Relaxed structures from a DFT study of Si on O's site in SnO (P4/nmm)

They can include metastable forms and reference structures, such as a clean host or a free molecule. Learned potentials proposed many of the starting structures, and made any amorphous part.

A periodic cell (O23SiSn24, charge -2), relaxed in r2SCAN+rVV10:
48
Lattice="7.5891 -3.7946 4.7668 3.7946 7.5891 -4.7668 -3.7946 7.5891 4.7668" pbc="T T T"
Sn 2.778 6.546 -1.166
Sn 6.65 6.671 -1.203
Sn 2.836 10.532 -1.162
Sn 2.795 2.789 -1.047
O 5.029 2.932 -0.133
O 4.672 6.573 -0.075
O 2.803 8.544 -0.124
O 0.692 14.095 -0.108
O 6.759 4.884 0.034
O 6.558 8.564 -0.042
O 4.643 10.449 0.033
O 0.965 10.508 0.001
O 0.653 2.861 0.131
O 8.52 2.869 0.139
O 2.808 4.639 0.085
O 1.014 6.654 0.12
Si 2.87 0.928 0.774
Sn 4.793 4.701 1.1
Sn 4.673 8.524 1.09
Sn 5.356 1.001 1.171
Sn 0.872 4.752 1.237
Sn 8.552 4.806 1.154
Sn 1.023 8.563 1.183
Sn 0.893 12.366 1.156
Sn 0.397 0.971 1.294
Sn 6.638 -0.887 3.532
Sn 2.927 6.527 3.5
Sn 2.999 10.528 3.502
Sn 2.747 2.842 3.557
Sn 6.733 2.907 3.568
Sn 6.499 10.338 3.554
Sn 6.615 6.587 3.654
Sn -1.009 6.7 3.688
O 3.09 8.527 4.343
O 6.474 -2.867 4.496
O 4.767 2.837 4.574
O 4.803 -0.787 4.69
O 6.682 1.095 4.711
O 2.858 4.575 4.79
O -0.917 4.844 4.829
O 4.701 6.469 4.771
O 1.309 6.638 4.798
O 6.501 8.424 4.794
O 6.711 4.753 4.865
Sn 4.78 1.037 5.843
Sn 4.726 4.645 5.921
Sn 1 4.821 5.932
Sn 4.717 8.473 5.949

A periodic cell (O23SiSn24), relaxed in r2SCAN+rVV10:
48
Lattice="7.5891 -3.7946 4.7668 3.7946 7.5891 -4.7668 -3.7946 7.5891 4.7668" pbc="T T T"
Sn 4.396 8.062 -3.385
Sn 2.915 10.423 -1.178
Sn 2.662 6.665 -1.091
Sn 6.688 6.668 -1.116
O 4.891 3.447 -0.64
O 0.928 10.497 -0.201
O 0.779 14.021 -0.242
O 2.641 4.715 -0.117
O 4.626 6.606 -0.081
O 10.428 4.679 -0.005
O 2.77 8.575 0.026
O 8.534 2.903 0.096
O 6.79 4.901 0.083
O 4.754 10.358 0.094
Si 2.731 1.49 0.199
O 0.881 6.745 0.231
O 6.643 8.437 0.172
O 1.375 2.401 0.737
Sn 4.733 4.733 0.987
Sn 0.9 12.285 0.98
Sn 0.888 8.677 1.14
Sn 8.582 4.808 1.196
Sn 4.685 8.466 1.206
Sn 1.054 4.662 1.297
Sn 4.979 0.797 1.4
Sn -0.699 10.749 3.094
Sn 6.503 6.627 3.541
Sn 6.496 10.379 3.526
Sn 2.994 10.539 3.512
Sn 6.682 -0.952 3.564
Sn -0.998 6.667 3.605
Sn 2.764 6.668 3.596
Sn 2.853 2.727 3.69
Sn 6.71 2.793 3.701
O 4.877 -0.879 4.707
O 2.838 4.648 4.715
O -0.873 4.736 4.733
O 6.469 8.474 4.679
O 2.762 8.699 4.693
O 6.913 0.8 4.823
O 4.841 2.702 4.806
O 6.574 4.821 4.753
O 4.572 6.632 4.768
O 0.988 6.672 4.858
Sn 0.964 4.721 5.925
Sn 4.696 4.734 5.909
Sn 4.679 8.551 5.915
Sn 4.842 0.881 5.979

A periodic cell (O23SiSn24, charge -1, atomic moments summing to 0.6 μB), relaxed in r2SCAN+rVV10:
48
Lattice="7.5891 -3.7946 4.7668 3.7946 7.5891 -4.7668 -3.7946 7.5891 4.7668" pbc="T T T"
Sn 2.81 6.552 -1.178
Sn 6.659 6.678 -1.172
Sn 2.817 10.523 -1.157
Sn 2.82 2.817 -1.015
O 5.048 2.914 -0.108
O 4.711 6.583 -0.067
O 2.82 8.528 -0.116
O 6.777 4.855 -0.003
O 1.009 6.627 0.048
O 0.973 10.478 0.031
O 4.65 10.458 0.01
O 0.657 14.166 0.027
O 8.542 2.836 0.112
O 0.639 2.894 0.051
O 2.838 4.652 0.077
Si 2.841 1.012 0.868
Sn 4.822 4.709 1.108
Sn 4.682 8.527 1.099
Sn 5.348 0.994 1.17
Sn 0.858 4.747 1.188
Sn 8.54 4.778 1.159
Sn 1.023 8.53 1.166
Sn 0.879 12.34 1.199
Sn 0.34 0.935 1.274
Sn 6.575 -0.875 3.531
Sn 2.916 6.518 3.509
Sn 3 10.499 3.501
Sn 2.76 2.853 3.575
Sn 6.708 2.892 3.552
Sn 6.641 6.578 3.642
Sn 6.535 10.351 3.559
Sn -0.949 6.722 3.825
O 3.076 8.497 4.421
O 6.443 -2.842 4.472
O 4.751 2.865 4.583
O 2.777 0.999 4.744
O 6.639 1.104 4.715
O 4.778 -0.781 4.753
O 2.852 4.612 4.787
O 6.724 4.723 4.829
O 4.731 6.471 4.756
O 1.235 6.632 4.78
O 6.546 8.413 4.785
O -0.951 4.862 4.856
Sn 4.768 1.055 5.872
Sn 4.747 4.66 5.917
Sn 1.004 4.791 5.947
Sn 4.762 8.472 5.931

A periodic cell (O23SiSn24), relaxed in r2SCAN+rVV10:
48
Lattice="7.5891 -3.7946 4.7668 3.7946 7.5891 -4.7668 -3.7946 7.5891 4.7668" pbc="T T T"
Sn 2.341 3.156 -1.612
Sn 2.786 6.709 -1.213
Sn 2.792 10.42 -1.172
Sn 6.556 6.591 -1.088
O 0.706 3.009 -0.203
O 2.764 4.776 -0.141
O 0.831 6.599 -0.052
Si 3.334 1.531 -0.024
O 6.447 4.649 0
O 4.68 6.673 0.002
O 2.767 8.548 0.002
O 6.65 8.508 0.025
O 10.412 4.715 0.124
O 8.413 6.513 0.112
O 0.866 10.469 0.057
O 2.86 12.263 0.052
O 4.627 2.72 0.15
Sn 4.566 4.696 1.12
Sn 0.84 4.762 1.094
Sn 4.707 8.536 1.131
Sn 8.424 4.621 1.173
Sn 0.888 8.533 1.155
Sn 0.975 12.398 1.168
Sn 1.008 1.086 1.253
Sn 5.067 0.529 1.499
Sn 2.906 2.807 3.63
Sn 6.537 2.822 3.602
Sn 2.866 6.561 3.642
Sn 6.643 6.677 3.616
Sn 2.673 10.371 3.602
Sn 6.729 10.534 3.623
Sn 6.423 -1.032 3.7
Sn -0.78 6.61 3.679
O 4.669 10.486 4.564
O 0.951 2.8 4.679
O 6.59 4.758 4.722
O 4.756 6.717 4.749
O 6.454 0.91 4.792
O 2.947 4.668 4.785
O -2.656 6.78 4.828
O 2.816 8.477 4.781
O 6.677 8.69 4.761
O 4.744 2.84 4.9
O 1.1 6.381 4.953
Sn 4.746 8.674 5.826
Sn 4.767 4.767 5.927
Sn 4.685 0.946 6.026
Sn 0.966 4.542 5.978

A periodic cell (O23SiSn24, charge -1, atomic moments summing to 0.6 μB), relaxed in r2SCAN+rVV10:
48
Lattice="7.5891 -3.7946 4.7668 3.7946 7.5891 -4.7668 -3.7946 7.5891 4.7668" pbc="T T T"
Sn 2.814 10.425 -1.257
Sn 6.621 6.673 -1.221
Sn 2.951 2.802 -1.107
Sn 2.755 6.659 -1.146
O 0.697 14.045 -0.258
O 4.645 6.684 -0.055
O 2.777 8.611 -0.053
O 0.871 10.499 -0.092
O 2.782 12.311 -0.1
O 2.826 4.744 0.036
O 6.585 8.545 -0.048
O 1.05 2.715 0.05
O 8.483 2.95 0.145
O 6.691 4.952 0.072
O 4.926 3.084 0.159
O 0.976 6.7 0.231
Sn 4.69 8.578 1.104
Sn 0.862 12.318 1.066
Sn 0.932 0.803 1.159
Sn 0.988 4.696 1.208
Sn 4.733 4.925 1.207
Sn 8.597 4.885 1.156
Sn 0.973 8.654 1.229
Sn 5.157 1.399 1.553
Sn -1.392 6.357 3.178
Sn 6.755 -0.943 3.563
Sn 2.811 2.86 3.597
Sn 6.531 6.618 3.634
Sn 6.407 10.427 3.565
Sn 6.748 2.93 3.711
Sn 2.777 6.716 3.671
Sn 2.878 10.57 3.689
O 4.813 -0.864 4.567
O 6.619 -2.844 4.676
O 4.748 2.834 4.726
O 0.91 2.851 4.718
O 6.763 0.937 4.759
O 2.777 4.71 4.752
O 4.63 6.575 4.848
Si -0.372 7.92 4.846
O 6.437 8.494 4.751
O 2.912 8.621 4.791
O 6.616 4.804 4.932
O 0.95 6.68 4.852
Sn 4.742 0.901 5.833
Sn 4.661 4.71 5.943
Sn 0.833 4.766 5.872
Sn 4.739 8.507 6.026

A periodic cell (O23SiSn24, charge -1, atomic moments summing to 0.6 μB), relaxed in r2SCAN+rVV10:
48
Lattice="7.5891 -3.7946 4.7668 3.7946 7.5891 -4.7668 -3.7946 7.5891 4.7668" pbc="T T T"
Sn 2.76 6.614 -1.188
Sn 6.628 6.723 -1.177
Sn 2.783 10.571 -1.165
Sn 2.865 2.9 -1.095
O 4.972 2.987 -0.147
O 4.665 6.637 -0.084
O 2.765 8.588 -0.122
O 0.668 14.11 -0.11
O 6.735 4.908 -0.006
O 0.955 6.69 0.048
O 0.909 10.535 -0.009
O 4.626 10.484 -0.001
O 8.497 2.897 0.115
O 0.58 2.951 0.114
O 2.785 4.707 0.058
Si 2.79 0.999 0.664
Sn 4.767 4.768 1.089
Sn 8.519 4.83 1.149
Sn 0.969 8.595 1.149
Sn 4.638 8.578 1.095
Sn 5.255 0.996 1.159
Sn 0.826 4.808 1.194
Sn 0.826 12.385 1.156
Sn 0.343 1.069 1.281
Sn 6.56 -0.823 3.54
Sn 2.874 6.576 3.508
Sn 6.483 10.388 3.537
Sn 2.967 10.558 3.508
Sn 2.728 2.874 3.565
Sn 6.667 2.936 3.55
Sn 6.573 6.633 3.619
Sn -1.068 6.675 3.705
O 3.015 8.57 4.441
O 6.45 -2.821 4.492
O 4.715 2.9 4.585
O 4.763 -0.761 4.749
O 2.753 1.023 4.745
O 6.602 1.152 4.712
O 2.818 4.638 4.748
O 6.667 4.779 4.806
O -0.955 4.869 4.84
O 4.668 6.525 4.756
O 1.234 6.661 4.802
O 6.466 8.463 4.773
Sn 4.734 1.091 5.87
Sn 4.694 4.698 5.892
Sn 0.973 4.831 5.93
Sn 4.7 8.521 5.931

A periodic cell (O23SiSn24, charge -2), relaxed in r2SCAN+rVV10:
48
Lattice="7.5891 -3.7946 4.7668 3.7946 7.5891 -4.7668 -3.7946 7.5891 4.7668" pbc="T T T"
Sn 3.023 3.066 -1.386
Sn 2.718 6.655 -1.162
Sn 6.71 6.666 -1.177
Sn 2.867 10.498 -1.116
O 0.814 13.729 -0.543
O 4.893 3.23 -0.331
O 4.63 6.599 -0.115
O 10.47 4.526 -0.039
O 2.665 4.705 -0.007
O 6.636 8.455 0.034
O 2.783 8.603 -0.009
O 0.91 10.566 -0.017
Si 2.801 0.961 0.06
O 8.426 2.939 0.133
O 6.756 4.979 0.097
O 0.938 6.786 0.133
O 4.761 10.38 0.072
O 0.423 2.869 0.617
Sn 4.73 4.789 1.068
Sn 4.71 8.492 1.144
Sn 0.913 12.426 1.069
Sn 5.082 0.803 1.223
Sn 8.615 4.821 1.169
Sn 0.95 8.645 1.188
Sn 0.912 4.808 1.297
Sn 0.672 1.002 1.464
Sn -1.07 6.45 3.377
Sn 2.889 6.588 3.53
Sn 6.481 10.333 3.544
Sn 2.958 10.568 3.527
Sn 2.797 2.737 3.578
Sn 6.718 2.907 3.574
Sn 6.837 -0.97 3.667
Sn 6.549 6.675 3.67
O 2.871 8.643 4.492
O 4.777 2.767 4.611
O 4.947 -0.904 4.655
O 6.784 1.093 4.664
O 2.905 4.552 4.658
O -0.796 4.792 4.837
O 6.621 4.826 4.829
O 4.61 6.565 4.828
O 6.391 8.517 4.83
O 1.343 6.556 4.909
Sn 4.893 0.944 5.843
Sn 4.697 4.635 5.879
Sn 1.062 4.742 5.945
Sn 4.604 8.557 5.97

A periodic cell (O23SiSn24, charge -2), relaxed in r2SCAN+rVV10:
48
Lattice="7.5891 -3.7946 4.7668 3.7946 7.5891 -4.7668 -3.7946 7.5891 4.7668" pbc="T T T"
Sn 3.05 3.06 -1.296
Sn 2.75 6.653 -1.157
Sn 6.739 6.693 -1.154
Sn 2.915 10.507 -1.138
O 0.828 13.759 -0.502
O 4.94 3.19 -0.225
O 4.673 6.625 -0.12
O 2.798 8.598 -0.051
O 10.484 4.571 -0.044
O 6.658 8.497 0.049
O 0.973 10.585 -0.015
Si 2.873 0.916 0.085
O 2.756 4.735 0.052
O 6.781 4.993 0.109
O 4.753 10.376 0.066
O 8.463 2.95 0.162
O 0.989 6.76 0.161
O 0.621 2.891 0.439
Sn 4.774 4.826 1.108
Sn 4.718 8.502 1.134
Sn 0.973 12.423 1.095
Sn 8.641 4.845 1.183
Sn 1 8.652 1.194
Sn 5.137 0.906 1.253
Sn 0.943 4.809 1.291
Sn 0.711 1.042 1.416
Sn -1.084 6.464 3.369
Sn 6.826 -0.939 3.641
Sn 2.814 2.759 3.604
Sn 6.749 2.924 3.597
Sn 2.898 6.609 3.587
Sn 6.488 10.338 3.572
Sn 2.983 10.586 3.554
Sn 6.589 6.686 3.702
O 2.946 8.652 4.51
O 4.806 2.82 4.623
O 4.965 -0.879 4.696
O 6.779 1.1 4.693
O 2.898 4.544 4.714
O -0.743 4.816 4.807
O 4.643 6.555 4.843
O 6.68 4.845 4.872
O 6.428 8.513 4.872
O 1.465 6.599 5.077
Sn 4.907 0.979 5.867
Sn 4.722 4.652 5.903
Sn 1.072 4.755 5.981
Sn 4.644 8.565 5.999

A periodic cell (O23SiSn24, charge -1, atomic moments summing to 0.7 μB), relaxed in r2SCAN+rVV10:
48
Lattice="7.5891 -3.7946 4.7668 3.7946 7.5891 -4.7668 -3.7946 7.5891 4.7668" pbc="T T T"
Sn 3.033 3.09 -1.364
Sn 2.751 6.658 -1.171
Sn 6.716 6.667 -1.159
Sn 2.873 10.463 -1.143
O 0.837 13.774 -0.442
O 4.89 3.212 -0.287
O 4.676 6.617 -0.11
O 10.448 4.567 -0.046
O 2.695 4.737 0.018
O 6.674 8.479 0.048
O 2.786 8.579 -0.026
O 4.763 10.359 0.043
O 0.925 10.541 -0.03
Si 2.802 0.965 0.066
O 8.455 2.902 0.125
O 6.773 4.936 0.069
O 0.917 6.755 0.075
O 0.507 2.919 0.438
Sn 4.75 4.796 1.085
Sn 4.718 8.495 1.145
Sn 0.918 12.382 1.099
Sn 5.052 0.791 1.221
Sn 0.87 4.832 1.221
Sn 8.601 4.792 1.183
Sn 0.943 8.633 1.162
Sn 0.648 1.064 1.402
Sn -1.029 6.412 3.466
Sn 6.729 -0.941 3.634
Sn 2.815 2.756 3.587
Sn 6.68 2.917 3.553
Sn 2.865 6.579 3.551
Sn 6.515 10.329 3.567
Sn 2.953 10.549 3.551
Sn 6.563 6.678 3.651
O 6.706 1.101 4.648
O 4.769 2.815 4.638
O 2.863 8.614 4.561
O 4.917 -0.892 4.748
O 2.89 4.572 4.676
O -0.791 4.749 4.816
O 6.626 4.822 4.797
O 4.621 6.573 4.798
O 6.427 8.497 4.845
O 1.285 6.536 4.91
Sn 4.864 0.981 5.865
Sn 4.705 4.672 5.883
Sn 1.059 4.706 5.951
Sn 4.628 8.543 5.966

A periodic cell (O49SiSn50, charge -2), relaxed in r2SCAN+rVV10:
100
Lattice="0 -11.3837 4.7668 -7.5891 3.7946 9.5336 -11.3837 3.7946 -4.7668" pbc="T T T"
Sn -8.547 -0.965 -1.175
Sn -12.379 -0.86 -1.161
Sn -12.337 2.833 -1.18
Sn -8.484 2.844 -1.157
O -10.446 -0.87 -0.07
O -8.479 0.94 -0.055
O -8.662 -2.82 0.048
O -4.595 -2.81 0.02
O -12.414 -2.675 -0.031
O -6.622 -1 -0.024
O -14.259 2.818 -0.031
O -10.392 2.821 -0.031
O -2.831 -0.913 0.096
O -4.732 0.928 0.104
O -12.34 0.971 0.088
O -10.829 -4.614 0.389
Sn -6.616 -2.866 1.087
Sn -10.41 0.954 1.137
Sn -2.847 -2.848 1.247
Sn -10.511 -2.724 1.214
Sn -6.635 0.919 1.169
Sn -2.794 0.929 1.199
Sn -14.266 0.981 1.171
Sn -14.23 4.704 1.205
Sn -6.396 -6.834 1.366
Sn -10.668 -6.479 1.396
Sn -16.207 6.378 3.439
Sn -4.709 -8.57 3.628
Sn -8.551 -4.765 3.62
Sn -12.359 -4.747 3.639
Sn -4.738 -4.737 3.568
Sn -12.318 -0.96 3.626
Sn -8.508 -1 3.569
Sn -4.754 -0.955 3.612
Sn -16.12 2.837 3.602
Sn -12.242 2.76 3.553
Sn -8.505 2.834 3.575
Sn -0.927 -8.521 3.692
O -18.093 6.203 4.38
O -14.166 2.751 4.628
O -0.912 -10.55 4.744
O -12.341 -6.675 4.748
O -4.681 -6.668 4.737
O -6.614 -4.782 4.734
O -10.374 -1.013 4.736
O -8.511 0.92 4.655
O -6.631 2.84 4.731
O -12.233 4.565 4.702
O -2.77 -8.563 4.822
O -6.615 -8.537 4.807
O -8.532 -6.636 4.794
O -10.468 -4.74 4.788
O -2.903 -4.66 4.795
O -8.51 -2.91 4.762
O -12.365 -2.795 4.846
O -4.792 -2.826 4.756
O -6.658 -0.973 4.781
O -14.253 -0.896 4.754
O -12.24 0.909 4.77
O -4.744 0.921 4.794
O -16.168 0.999 4.781
O -10.332 2.801 4.77
O -15.983 4.667 4.815
O -14.233 -4.756 4.872
Sn -10.447 -6.666 5.907
Sn -6.595 -6.64 5.912
Sn -2.845 -6.59 5.925
Sn -10.427 -2.856 5.941
Sn -6.636 -2.865 5.917
Sn -10.358 0.91 5.901
Sn -6.658 0.931 5.915
Sn -14.206 0.967 5.904
Sn -14.115 4.584 5.946
Sn -18.033 4.745 5.858
Sn -14.248 -2.804 5.953
Sn -16.001 -0.713 8.187
Sn -12.242 -0.898 8.331
Sn -8.604 2.781 8.338
Sn -4.705 -8.561 8.409
Sn -12.341 -4.793 8.415
Sn -8.522 -4.744 8.386
Sn -4.756 -4.714 8.392
Sn -8.578 -0.945 8.412
Sn -12.255 2.845 8.423
O -14.132 -0.564 9.169
O -8.511 -6.626 9.534
O -4.727 -6.643 9.515
O -10.469 -4.759 9.502
Si -16.133 -2.853 9.545
O -8.547 -2.882 9.537
O -12.339 -2.773 9.484
O -6.671 -0.9 9.516
O -6.625 -4.746 9.581
O -10.425 -0.998 9.617
O -8.682 0.906 9.575
O -13.854 -4.902 9.86
Sn -10.408 -6.689 10.681
Sn -6.63 -6.663 10.686
Sn -10.455 -2.87 10.678
Sn -6.648 -2.83 10.732

A periodic cell (O49SiSn50), relaxed in r2SCAN+rVV10:
100
Lattice="0 -11.3837 4.7668 -7.5891 3.7946 9.5336 -11.3837 3.7946 -4.7668" pbc="T T T"
Sn -8.565 -0.898 -1.183
Sn -12.298 -1.014 -1.106
Sn -12.4 2.822 -1.072
Sn -8.504 2.84 -1.089
O -8.646 -2.835 -0.189
O -4.526 -2.789 0.048
O -6.632 -1.001 -0.049
O -10.444 -0.902 0.02
O -12.372 0.937 0.02
O -8.517 0.941 0.042
O -10.45 2.83 0.006
Si -8.763 -6.028 0.087
O -12.161 -3.022 0.073
O -2.775 -0.894 0.092
O -4.752 0.902 0.065
O -14.266 2.854 0.093
O -10.158 -5.058 0.483
Sn -6.597 -2.895 0.978
Sn -10.299 -2.904 1.182
Sn -2.788 -2.859 1.242
Sn -14.222 0.91 1.2
Sn -10.443 0.943 1.171
Sn -6.634 0.897 1.194
Sn -2.893 0.954 1.211
Sn -14.264 4.783 1.216
Sn -6.566 -6.722 1.409
Sn -10.766 -6.976 1.497
Sn -12.298 2.939 3.533
Sn -4.778 -8.557 3.61
Sn -12.266 -0.966 3.561
Sn -8.519 -0.975 3.623
Sn -16.145 2.911 3.557
Sn -8.527 2.892 3.6
Sn -0.959 -8.619 3.668
Sn -12.328 -4.766 3.651
Sn -8.521 -4.77 3.655
Sn -4.715 -4.799 3.653
Sn -4.737 -0.963 3.669
O -12.256 0.987 4.611
O -14.21 2.924 4.639
O -2.842 -8.556 4.739
O -14.174 -0.905 4.664
O -16.09 1.023 4.659
O -8.54 0.973 4.715
O -10.426 2.936 4.738
O -12.364 4.812 4.749
O -6.624 -8.572 4.844
O -12.366 -6.65 4.82
O -8.524 -6.677 4.836
O -4.726 -6.678 4.805
O -2.766 -4.851 4.843
O -10.437 -4.777 4.787
O -6.616 -4.768 4.795
O -14.236 -4.723 4.797
O -12.328 -2.851 4.776
O -8.514 -2.875 4.786
O -4.703 -2.896 4.803
O -10.41 -0.972 4.783
O -6.628 -0.965 4.8
O -4.766 0.965 4.795
O -6.65 2.879 4.764
O -16.196 4.731 4.842
O -0.959 -10.414 4.865
O -18.237 6.478 4.874
Sn -14.16 1.039 5.771
Sn -10.425 -2.863 5.948
Sn -6.626 -2.868 5.945
Sn -14.224 -2.783 5.865
Sn -10.434 0.989 5.863
Sn -6.663 0.978 5.931
Sn -18.112 4.611 5.938
Sn -14.255 4.744 5.923
Sn -10.445 -6.655 5.95
Sn -6.613 -6.66 5.968
Sn -2.818 -6.715 5.961
Sn -15.781 -0.592 7.8
Sn -8.54 -4.724 8.349
Sn -4.715 -4.712 8.316
Sn -12.125 -0.924 8.315
Sn -4.744 -8.538 8.384
Sn -12.44 -4.649 8.404
Sn -8.599 -1.011 8.374
Sn -12.264 2.843 8.403
Sn -8.606 2.802 8.39
Sn -16.307 -4.723 8.47
O -14.03 -0.421 8.911
O -8.528 -6.565 9.538
O -4.713 -6.617 9.481
O -10.5 -4.695 9.456
O -6.581 -4.718 9.478
O -6.692 -0.964 9.453
O -8.647 0.865 9.47
O -14.322 -4.688 9.64
O -8.539 -2.909 9.556
O -12.418 -2.755 9.591
O -10.398 -1.038 9.675
Sn -6.602 -2.854 10.637
Sn -10.462 -6.575 10.654
Sn -6.616 -6.603 10.664
Sn -10.443 -2.903 10.722

A periodic cell (O23SiSn24, charge -2), relaxed in r2SCAN+rVV10:
48
Lattice="7.5891 -3.7946 4.7668 3.7946 7.5891 -4.7668 -3.7946 7.5891 4.7668" pbc="T T T"
Sn 2.822 6.542 -1.152
Sn 6.672 6.677 -1.2
Sn 2.85 10.539 -1.155
Sn 2.806 2.78 -1.009
O 5.072 2.92 -0.11
O 2.847 8.539 -0.115
O 6.797 4.871 0.036
O 4.71 6.571 -0.049
O 0.998 10.494 0.023
O 4.656 10.475 0.042
O 0.672 14.166 -0.014
O 0.682 2.858 0.109
O 8.56 2.855 0.141
O 2.847 4.635 0.099
O 1.055 6.649 0.12
Si 2.9 0.96 0.871
Sn 4.832 4.701 1.117
Sn 4.706 8.537 1.098
Sn 5.404 1.03 1.192
Sn 0.9 4.749 1.24
Sn 8.577 4.803 1.166
Sn 1.062 8.551 1.198
Sn 0.913 12.37 1.177
Sn 0.398 0.932 1.287
Sn 6.649 -0.877 3.534
Sn 2.966 6.513 3.519
Sn 3.028 10.519 3.513
Sn 2.777 2.873 3.561
Sn 6.763 2.912 3.579
Sn 6.536 10.356 3.565
Sn 6.651 6.57 3.667
Sn -0.899 6.743 3.744
O 3.118 8.505 4.363
O 6.464 -2.838 4.481
O 4.793 2.852 4.584
O 4.811 -0.76 4.694
O 2.778 1 4.725
O 6.706 1.101 4.723
O 2.888 4.596 4.838
O -0.93 4.867 4.84
O 4.747 6.466 4.791
O 1.287 6.625 4.761
O 6.547 8.417 4.785
O 6.75 4.742 4.887
Sn 4.797 1.051 5.847
Sn 1.013 4.819 5.947
Sn 4.765 4.651 5.957
Sn 4.762 8.471 5.953

A periodic cell (O23SiSn24, charge -2), relaxed in r2SCAN+rVV10:
48
Lattice="7.5891 -3.7946 4.7668 3.7946 7.5891 -4.7668 -3.7946 7.5891 4.7668" pbc="T T T"
Sn 2.99 3.04 -1.319
Sn 2.716 6.636 -1.166
Sn 6.71 6.64 -1.171
Sn 2.877 10.47 -1.149
O 0.796 13.701 -0.52
O 4.88 3.185 -0.247
O 10.457 4.535 -0.051
O 4.65 6.591 -0.134
O 2.701 4.716 0.028
O 6.627 8.451 0.023
O 2.768 8.568 -0.049
O 0.93 10.548 -0.023
O 6.749 4.947 0.115
O 0.937 6.742 0.144
O 4.727 10.333 0.054
O 8.437 2.921 0.163
O 0.578 2.858 0.453
Sn 4.726 4.8 1.097
Sn 4.697 8.468 1.133
Sn 0.94 12.385 1.095
Sn 8.62 4.808 1.196
Sn 0.961 8.626 1.193
Sn 5.066 0.879 1.273
Sn 0.909 4.785 1.283
Sn 0.704 0.989 1.392
Sn -1.126 6.403 3.334
Sn 6.791 -0.985 3.644
Sn 2.778 2.724 3.576
Sn 6.697 2.885 3.594
Sn 2.835 6.586 3.605
Sn 6.451 10.297 3.567
Sn 2.945 10.557 3.567
Sn 6.542 6.655 3.692
O 2.887 8.638 4.541
O 4.75 2.782 4.628
O 4.927 -0.931 4.7
O 6.733 1.061 4.699
O 2.845 4.515 4.687
O -0.774 4.781 4.797
O 4.596 6.533 4.836
Si -0.945 8.463 4.802
O 6.625 4.816 4.875
O 6.383 8.479 4.87
O 1.449 6.565 5.135
Sn 4.853 0.934 5.867
Sn 4.666 4.623 5.897
Sn 1.032 4.708 5.986
Sn 4.597 8.537 6.003

A periodic cell (O49SiSn50), relaxed in r2SCAN+rVV10:
100
Lattice="0 -11.3837 4.7668 -7.5891 3.7946 9.5336 -11.3837 3.7946 -4.7668" pbc="T T T"
Sn -12.395 -0.877 -1.179
Sn -8.573 -0.908 -1.201
Sn -12.338 2.853 -1.181
Sn -8.526 2.862 -1.139
O -10.692 -4.573 -0.184
O -8.612 -2.829 -0.106
O -4.839 -2.896 0.029
O -12.489 -2.738 -0.037
O -6.697 -0.952 -0.041
O -2.86 -0.998 -0.032
O -10.474 -0.932 -0.039
O -12.337 0.974 0.036
O -8.555 0.966 -0.041
O -14.239 2.843 -0.018
O -10.427 2.858 -0.025
O -4.738 0.876 0.071
Sn -6.755 -2.871 1.12
Sn -10.54 -2.8 1.085
Sn -10.446 0.96 1.144
Sn -10.417 -6.5 1.187
Sn -2.842 -2.826 1.158
Sn -6.665 0.895 1.165
Sn -2.823 0.863 1.204
Sn -14.255 0.991 1.166
Sn -14.223 4.744 1.155
Sn -6.213 -7.079 1.512
Sn -1.16 -8.526 3.587
Sn -12.324 -4.744 3.591
Sn -8.525 -4.733 3.632
Sn -4.771 -4.706 3.612
Sn -8.52 -0.951 3.608
Sn -12.317 -0.946 3.606
Sn -4.758 -0.948 3.613
Sn -12.267 2.767 3.571
Sn -8.492 2.802 3.6
Sn -16.134 2.87 3.581
Sn -4.705 -8.623 3.72
O -12.339 -6.636 4.734
O -4.725 -6.648 4.737
O -14.254 -0.922 4.723
O -14.201 2.781 4.69
O -10.366 2.763 4.736
O -12.215 4.589 4.749
O -0.985 -10.445 4.76
O -6.608 -8.575 4.795
O -8.514 -6.651 4.796
O -14.234 -4.738 4.762
O -10.439 -4.74 4.775
O -6.629 -4.744 4.801
O -2.914 -4.652 4.762
O -8.532 -2.852 4.771
O -12.332 -2.822 4.775
O -4.79 -2.808 4.782
O -10.41 -0.954 4.76
O -6.648 -0.94 4.779
O -12.306 0.915 4.784
O -8.491 0.935 4.769
O -4.728 0.936 4.768
O -16.189 0.99 4.759
O -6.602 2.843 4.782
O -16.046 4.73 4.774
O -17.831 6.8 4.752
O -2.877 -8.56 4.918
Sn -10.444 -6.65 5.909
Sn -6.614 -6.645 5.933
Sn -2.894 -6.56 5.949
Sn -14.233 -2.836 5.902
Sn -10.437 -2.838 5.923
Sn -6.651 -2.825 5.94
Sn -14.245 0.924 5.892
Sn -10.401 0.925 5.923
Sn -6.608 0.954 5.941
Sn -14.152 4.549 5.942
Sn -17.939 4.847 5.905
Sn -16.621 -0.613 7.962
Sn -8.548 -4.784 8.335
Sn -8.527 -0.826 8.324
Sn -4.728 -8.546 8.372
Sn -12.223 -4.858 8.413
Sn -15.896 -4.729 8.385
Sn -4.772 -4.706 8.35
Sn -12.372 -0.994 8.438
Sn -12.349 2.792 8.387
Sn -8.464 2.9 8.389
O -8.576 -2.811 9.356
O -8.504 -6.691 9.527
O -4.758 -6.612 9.49
O -6.694 -4.719 9.493
O -10.399 -0.863 9.504
O -6.653 -0.869 9.488
O -10.382 -4.806 9.589
O -12.226 -2.892 9.58
Si -15.565 -2.245 9.551
O -8.453 1.063 9.568
O -13.98 -4.966 9.693
O -14.269 -1.048 9.652
Sn -6.629 -6.622 10.644
Sn -10.326 -2.811 10.649
Sn -6.729 -2.761 10.596
Sn -10.382 -6.739 10.704
